Relaxed structures: Sr2NiCuAs2

One point defect at a time was put into Sr2NiCuAs2: As vacancy (next to 3 Ni); C interstitial. The perfect cell has 24 atoms. Its lattice was held, and the atoms relaxed.

A neutral As vacancy (next to 3 Ni) in Sr2NiCuAs2 (P-6m2), 24-atom cell, relaxed in r2SCAN:
{"group": "P-6m2", "cell": {"a": 8.278, "c": 8.867}, "sites": [["As", "1d", "1/3", "2/3", 0.5], ["As", "3j", 0.0092, 0.5046, 0], ["As", "3k", 0.3314, 0.1657, 0.5], ["Cu", "1b", 0, 0, 0.5], ["Cu", "3k", 0.0015, 0.5008, 0.5], ["Ni", "1c", "1/3", "2/3", 0], ["Ni", "3j", 0.3771, 0.1886, 0], ["Sr", "2i", "2/3", "1/3", 0.2543], ["Sr", "6n", 0.1661, 0.3322, 0.2429]]}

A neutral As vacancy (next to 3 Ni) in Sr2NiCuAs2 (P-6m2), 24-atom cell, relaxed in PBEsol:
{"group": "P-6m2", "cell": {"a": 8.209, "c": 8.764}, "sites": [["As", "1d", "1/3", "2/3", 0.5], ["As", "3j", 0.0089, 0.5044, 0], ["As", "3k", 0.3316, 0.1658, 0.5], ["Cu", "1b", 0, 0, 0.5], ["Cu", "3k", 0.0013, 0.5007, 0.5], ["Ni", "1c", "1/3", "2/3", 0], ["Ni", "3j", 0.3714, 0.1857, 0], ["Sr", "2i", "2/3", "1/3", 0.2519], ["Sr", "6n", 0.166, 0.332, 0.2423]]}

A neutral C interstitial in Sr2NiCuAs2 (P-6m2), 24-atom cell, relaxed in r2SCAN:
25
Lattice="8.2783 0 0 -4.1391 7.1692 0 0 0 8.8672" pbc="T T T"
As 4.111 4.303 0.521
Sr 4.111 0.036 2.15
Sr 4.111 7.163 2.148
Sr -1.945 3.581 2.266
Sr 1.889 3.581 2.266
Cu 2.06 1.278 4.399
Cu 6.163 1.278 4.399
As -0.028 2.51 4.435
Cu 4.111 4.847 4.378
As -2.098 6.055 4.391
As 2.043 6.055 4.391
As 4.111 2.462 4.45
Cu -0.028 4.889 4.456
Sr -0.028 0.3 6.449
Sr 4.111 0.019 6.68
Sr 2.126 3.712 6.731
Sr 6.097 3.712 6.731
C 4.111 5.784 8.234
Ni -2.395 6.003 8.74
Ni 2.339 6.003 8.74
As 1.965 1.218 8.842
As 6.257 1.218 8.842
Ni 4.111 2.14 8.833
Ni -0.028 2.491 8.825
As -0.028 4.866 8.856

A neutral C interstitial in Sr2NiCuAs2 (P-6m2), 24-atom cell, relaxed in PBEsol:
25
Lattice="8.2094 0 0 -4.1047 7.1096 0 0 0 8.7644" pbc="T T T"
As 4.077 4.268 0.554
Sr 4.077 0.043 2.117
Sr 4.077 7.096 2.111
Sr -1.912 3.55 2.233
Sr 1.857 3.55 2.233
Cu 2.039 1.268 4.344
Cu 6.116 1.268 4.344
Cu 4.077 4.803 4.308
As -2.084 6.004 4.34
As 2.028 6.004 4.34
As 4.077 2.439 4.392
As -0.028 2.491 4.394
Cu -0.028 4.851 4.41
Sr -0.028 0.298 6.383
Sr 4.077 0.02 6.604
Sr 2.12 3.684 6.664
Sr 6.034 3.684 6.664
C 4.077 5.724 8.13
Ni -2.356 5.946 8.64
Ni 2.301 5.946 8.64
As 1.945 1.208 8.741
As 6.209 1.208 8.741
Ni 4.077 2.12 8.728
Ni -0.028 2.48 8.717
As -0.028 4.839 8.748
